Relaxed structures: In5NP4

One point defect at a time was put into In5NP4: P vacancy (site 3 of 4); In vacancy (site 2 of 5); In interstitial. The perfect cell has 30 atoms. Its lattice was held, and the atoms relaxed.

In5NP4 (Cm), relaxed in r2SCAN:
{"group": "Cm", "cell": {"a": 7.025, "b": 4.056, "c": 16.755, "beta": 98.03}, "sites": [["In", "2a", 0.0939, 0.5, 0.7818], ["In", "2a", 0.2068, 0, 0.6196], ["In", "2a", 0.3032, 0.5, 0.41], ["In", "2a", 0.4002, 0, 0.2005], ["In", "2a", 0.4969, 0.5, 0.9911], ["N", "2a", 0.25, 0, 0.7501], ["P", "2a", 0.0482, 0, 0.1446], ["P", "2a", 0.1451, 0.5, 0.9359], ["P", "2a", 0.3545, 0.5, 0.5628], ["P", "2a", 0.4511, 0, 0.3537]]}

In5NP4 (Cm), relaxed in PBEsol:
{"group": "Cm", "cell": {"a": 6.99, "b": 4.035, "c": 16.695, "beta": 98.02}, "sites": [["In", "2a", 0.0032, 0, 0.0088], ["In", "2a", 0.0997, 0.5, 0.7994], ["In", "2a", 0.1968, 0, 0.5899], ["In", "2a", 0.2931, 0.5, 0.3803], ["In", "2a", 0.4062, 0, 0.2183], ["N", "2a", 0.2499, 0.5, 0.2496], ["P", "2a", 0.049, 0.5, 0.6464], ["P", "2a", 0.1454, 0, 0.4374], ["P", "2a", 0.355, 0, 0.0642], ["P", "2a", 0.4518, 0.5, 0.8556]]}

A neutral P vacancy (site 3 of 4) in In5NP4 (Cm), 30-atom cell, spin-polarized, relaxed in r2SCAN:
29
Lattice="0 -7.0245 0 -6.0834 3.5123 0 2.0278 -1.1707 -16.5908" pbc="T T T"
In 0.004 -4.681 -16.452
In -2.028 -1.175 -16.452
In -4.06 2.344 -16.447
P -4.055 -2.334 -15.499
P -0.006 -2.346 -15.499
P -2.025 1.169 -15.513
In -4.068 -2.437 -12.918
In 0.076 -2.283 -12.918
In -2.104 1.215 -12.923
N -2.145 -3.573 -12.323
N 0.067 -0.039 -12.347
N -4.062 0.132 -12.323
In -2.185 -3.574 -10.166
In 0.138 -0.079 -10.189
In -4.081 0.167 -10.166
P -0.022 -4.682 -9.316
P -2.04 -1.152 -9.316
In -4.025 2.324 -7.212
In 0.011 -4.691 -6.767
In -2.016 -1.176 -6.767
P -4.043 -2.438 -5.967
P 0.09 -2.304 -5.967
P -2.084 1.203 -5.946
In -4.048 -2.387 -3.39
In 0.043 -2.325 -3.39
In -2.052 1.185 -3.375
P -1.997 -3.501 -2.436
P -4.05 -0.033 -2.436
P -0.012 0.007 -2.431

A neutral P vacancy (site 3 of 4) in In5NP4 (Cm), 30-atom cell, spin-polarized, relaxed in PBEsol:
29
Lattice="0 -6.9896 0 -6.0531 3.4948 0 2.0177 -1.1649 -16.5316" pbc="T T T"
In 0.005 -4.656 -16.4
In -2.018 -1.171 -16.4
In -4.043 2.334 -16.382
P -2.013 1.162 -15.457
P -4.035 -2.319 -15.437
P -0.01 -2.336 -15.437
In -4.047 -2.394 -12.859
In 0.05 -2.288 -12.859
In -2.077 1.199 -12.87
N -2.118 -3.545 -12.28
N 0.06 -0.035 -12.301
N -4.042 0.112 -12.28
In -2.179 -3.563 -10.121
In 0.142 -0.082 -10.143
In -4.057 0.174 -10.121
P -0.019 -4.658 -9.273
P -2.029 -1.149 -9.273
In -4.006 2.313 -7.243
In 0.011 -4.667 -6.735
In -2.006 -1.171 -6.735
P -4.024 -2.443 -5.953
P 0.104 -2.283 -5.953
P -2.089 1.206 -5.933
In -4.03 -2.383 -3.386
In 0.049 -2.308 -3.386
In -2.046 1.181 -3.372
P -1.982 -3.481 -2.432
P -4.03 -0.038 -2.432
P -0.016 0.009 -2.417

A neutral In vacancy (site 2 of 5) in In5NP4 (Cm), 30-atom cell, spin-polarized, relaxed in r2SCAN:
29
Lattice="0 -7.0245 0 -6.0834 3.5123 0 2.0278 -1.1707 -16.5908" pbc="T T T"
In 0.003 -4.7 -16.539
In -2.012 -1.165 -16.539
In 2.019 -1.166 -16.543
P 0.004 -2.351 -15.569
P -4.046 -2.34 -15.569
P -2.032 1.173 -15.567
In 0.002 -2.351 -13.002
In -4.047 -2.339 -13.002
In -2.032 1.173 -13
N 0.005 -0.003 -12.455
N -2.024 -3.51 -12.444
N -4.055 -0.004 -12.444
In -2.027 -3.514 -10.269
In -4.054 0 -10.269
In -0.002 0.001 -10.278
P -0.002 -4.688 -9.298
P -2.025 -1.167 -9.298
P -4.053 2.34 -9.3
In -0.085 -4.73 -6.725
In -2.029 -1.074 -6.725
In -3.982 2.299 -6.728
P -4.058 -2.339 -5.854
P -0.003 -2.341 -5.854
P -2.035 1.175 -5.592
In -4.061 -2.343 -3.273
In -0.001 -2.336 -3.273
P -2.027 -3.749 -2.484
P -3.85 0.118 -2.484
P -0.216 0.125 -2.485

A neutral In vacancy (site 2 of 5) in In5NP4 (Cm), 30-atom cell, spin-polarized, relaxed in PBEsol:
29
Lattice="0 -6.9896 0 -6.0531 3.4948 0 2.0177 -1.1649 -16.5316" pbc="T T T"
In -0.002 -4.678 -16.515
In -2.003 -1.154 -16.515
In 1.998 -1.154 -16.519
P -4.026 -2.323 -15.529
P -0.001 -2.341 -15.529
P -2.032 1.173 -15.528
In -4.026 -2.326 -12.961
In 0.001 -2.34 -12.961
In -2.023 1.168 -12.959
N -2.014 -3.492 -12.4
N -4.036 -0.005 -12.4
N 0.006 -0.004 -12.413
In -2.016 -3.496 -10.227
In -4.033 -0.001 -10.227
In 0.003 -0.001 -10.239
P -0.003 -4.668 -9.248
P -2.012 -1.158 -9.248
P -4.028 2.326 -9.246
In -0.098 -4.72 -6.681
In -2.014 -1.05 -6.681
In -3.938 2.273 -6.679
P -4.032 -2.329 -5.823
P 0.001 -2.333 -5.823
P -2.017 1.164 -5.47
In -4.041 -2.326 -3.246
In -0.006 -2.327 -3.246
P -2.023 -3.812 -2.512
P -3.763 0.163 -2.512
P -0.284 0.164 -2.517

A neutral In interstitial in In5NP4 (Cm), 30-atom cell, relaxed in r2SCAN:
31
Lattice="0 -7.0245 0 -6.0834 3.5123 0 2.0278 -1.1707 -16.5908" pbc="T T T"
In -2.018 -1.394 -16.555
In -4.022 2.116 -16.563
In -0.027 -4.882 -16.313
P -4.016 -2.587 -15.557
P 0.037 -2.477 -15.397
P -2.063 0.875 -15.393
In -1.114 -1.222 -13.283
In -3.859 1.093 -13.329
In -3.921 -2.983 -12.992
In -0.403 -4.629 -12.667
N -4.337 -0.791 -12.379
N 0.003 -6.7 -12.325
N -1.798 -3.077 -12.294
In -4.122 -0.186 -10.295
In -0.033 -0.006 -10.181
In -2.055 -3.433 -10.137
P -4.078 2.23 -9.448
P -0.074 -4.709 -9.222
P -2.064 -1.13 -9.224
In -4.097 2.229 -6.882
In -0.046 -4.761 -6.702
In -2.073 -1.218 -6.701
P -4.088 -2.472 -5.893
P -0.031 -2.409 -5.856
P -2.097 1.126 -5.821
In -4.081 -2.503 -3.36
In -0.074 -2.479 -3.323
In -2.091 1.099 -3.292
P -4.108 -0.148 -2.479
P -0.054 -0.127 -2.483
P -2.087 -3.615 -2.297

A neutral In interstitial in In5NP4 (Cm), 30-atom cell, relaxed in PBEsol:
31
Lattice="0 -6.9896 0 -6.0531 3.4948 0 2.0177 -1.1649 -16.5316" pbc="T T T"
In -1.983 -1.395 -16.502
In -3.975 2.086 -16.494
In -0.008 -4.871 -16.24
P -3.971 -2.586 -15.495
P 0.056 -2.472 -15.323
P -2.028 0.853 -15.294
In -1.119 -1.204 -13.258
In -3.859 1.106 -13.271
In -3.912 -2.949 -12.944
In -0.431 -4.601 -12.663
N -0.003 -6.662 -12.29
N -1.805 -3.044 -12.261
N -4.336 -0.784 -12.341
In -4.118 -0.19 -10.262
In -0.04 -0.001 -10.151
In -2.049 -3.411 -10.107
P -4.063 2.217 -9.429
P -0.086 -4.685 -9.185
P -2.062 -1.117 -9.19
In -4.074 2.215 -6.874
In -0.044 -4.739 -6.675
In -2.061 -1.211 -6.676
P -4.065 -2.467 -5.873
P -0.027 -2.394 -5.834
P -2.088 1.123 -5.794
In -4.056 -2.498 -3.35
In -0.075 -2.468 -3.312
In -2.076 1.096 -3.275
P -4.086 -0.15 -2.474
P -0.049 -0.129 -2.464
P -2.074 -3.596 -2.272
